Relaxed structures: BiSb5Se2Te7

In a sheet of BiSb5Se2Te7, every Sb atom was replaced by Sc or As. Each began in the structure of BiSb5Se2Te7, and the atoms and the in-plane lattice relaxed within its symmetry.

A sheet of BiSb5Se2Te7, relaxed in r2SCAN (VASP):
15
Lattice="11.2836 0.0024 0 -0.8026 4.1771 0 0 0 20.4744" pbc="T T F"
Te 0.65 2.29 6.495
Te 8.057 3.714 6.598
Te 5.019 0.964 6.654
Bi 2.413 0.464 8.206
Sb 9.617 1.848 8.301
Sb 5.746 3.27 8.433
Te 0.009 0.002 10.321
Se 7.275 1.398 10.254
Te 3.233 2.787 10.261
Sb 0.865 2.332 12.211
Sb 7.966 3.696 12.167
Sb 4.804 0.923 12.303
Se 2.511 0.483 13.673
Te 9.602 1.845 13.844
Te 5.6 3.242 13.998

A sheet of BiSb5Se2Te7, relaxed in PBEsol (VASP):
15
Lattice="11.1453 0.0035 0 -0.7924 4.1238 0 0 0 20.4744" pbc="T T F"
Te 0.61 2.255 6.516
Te 7.956 3.667 6.612
Te 4.974 0.956 6.672
Bi 2.377 0.457 8.215
Sb 9.489 1.823 8.348
Sb 5.677 3.229 8.458
Te 0.01 0.002 10.309
Se 7.166 1.377 10.285
Te 3.193 2.751 10.257
Sb 7.872 3.65 12.135
Sb 4.777 0.918 12.239
Sb 0.856 2.303 12.221
Se 2.481 0.477 13.658
Te 9.484 1.822 13.829
Te 5.547 3.204 13.964

A sheet of BiSc5Se2Te7, relaxed in r2SCAN (VASP):
15
Lattice="10.9602 0.0093 0 -0.777 4.044 0 0 0 20.5147" pbc="T T F"
Te 0.472 2.187 6.551
Te 4.968 0.954 6.827
Te 7.817 3.599 6.95
Bi 2.344 0.45 8.013
Sc 9.256 1.778 8.596
Sc 5.564 3.166 8.624
Se 7.063 1.357 10.327
Te 3.208 2.713 10.33
Te 10.151 4.047 10.34
Sc 7.789 3.593 12.14
Sc 4.672 0.898 12.192
Sc 0.879 2.266 12.258
Se 2.386 0.458 13.438
Te 9.409 1.808 13.665
Te 5.487 3.151 13.723

A sheet of BiSc5Se2Te7, relaxed in PBEsol (VASP):
15
Lattice="10.767 0.0089 0 -0.7634 3.9732 0 0 0 20.5147" pbc="T T F"
Te 0.379 2.133 6.575
Te 4.933 0.948 6.856
Te 7.681 3.536 6.977
Bi 2.298 0.442 8.003
Sc 9.077 1.744 8.655
Sc 5.468 3.111 8.675
Te 0.01 0.002 10.342
Te 3.111 2.658 10.3
Se 6.926 1.331 10.357
Sc 4.614 0.887 12.132
Sc 7.651 3.53 12.099
Sc 0.871 2.227 12.24
Se 2.375 0.456 13.425
Te 9.238 1.775 13.643
Te 5.394 3.096 13.696

A sheet of BiAs5Se2Te7, relaxed in r2SCAN (VASP):
15
Lattice="10.8263 0.0195 0 -0.7637 3.9747 0 0 0 20.1759" pbc="T T F"
Te 0.573 2.171 6.245
Te 4.92 0.945 6.496
Te 7.763 3.552 6.759
Bi 2.2 0.423 7.97
As 5.528 3.123 8.154
As 9 1.729 8.477
Se 7.036 1.352 9.888
Te 3.16 2.668 10.233
Te 0.024 0.005 10.275
As 0.979 2.249 11.801
As 4.566 0.877 12.167
As 7.644 3.529 12.223
Se 2.508 0.482 13.351
Te 9.161 1.76 13.639
Te 5.375 3.094 13.751

A sheet of BiAs5Se2Te7, relaxed in PBEsol (VASP):
15
Lattice="10.6583 0.0127 0 -0.7543 3.9255 0 0 0 20.1759" pbc="T T F"
Te 0.407 2.113 6.417
Te 4.926 0.947 6.684
Te 7.591 3.494 6.763
Bi 2.26 0.434 8.103
As 9.053 1.739 8.334
As 5.469 3.086 8.442
Se 6.875 1.321 10.111
Te 3.114 2.633 10.184
Te 9.871 3.932 10.208
As 0.84 2.197 11.892
As 7.519 3.48 11.911
As 4.537 0.872 12.044
Se 2.379 0.457 13.288
Te 9.075 1.744 13.435
Te 5.318 3.057 13.612

A sheet of BiAs5Se2Te7, held on the lattice of BiSb5Se2Te7, relaxed in r2SCAN (VASP):
15
Lattice="11.2821 0.0022 0 -0.8026 4.177 0 0 0 20.4744" pbc="T T F"
Te 0.581 2.277 6.511
Te 5.236 1.006 6.796
Te 8.12 3.726 7.057
Bi 2.227 0.428 8.148
As 5.827 3.285 8.341
As 9.326 1.792 8.735
Se 7.376 1.417 10.089
Te 3.23 2.786 10.318
Te 0.153 0.029 10.446
As 1.125 2.382 11.879
As 4.744 0.911 12.174
As 7.853 3.675 12.366
Se 2.731 0.525 13.391
Te 5.537 3.23 13.699
Te 9.292 1.785 13.768

A sheet of BiAs5Se2Te7, held on the lattice of BiSb5Se2Te7, relaxed in PBEsol (VASP):
15
Lattice="11.1456 0.0033 0 -0.7925 4.1243 0 0 0 20.4744" pbc="T T F"
Te 0.338 2.203 6.724
Te 5.195 0.998 6.983
Te 7.952 3.666 7.115
Bi 2.293 0.441 8.279
As 9.416 1.809 8.64
As 5.754 3.244 8.65
Se 7.213 1.386 10.258
Te 3.179 2.749 10.282
Te 0.043 0.008 10.401
As 0.978 2.326 11.961
As 7.841 3.645 12.038
As 4.742 0.911 12.055
Se 2.604 0.5 13.293
Te 9.388 1.804 13.485
Te 5.536 3.202 13.554
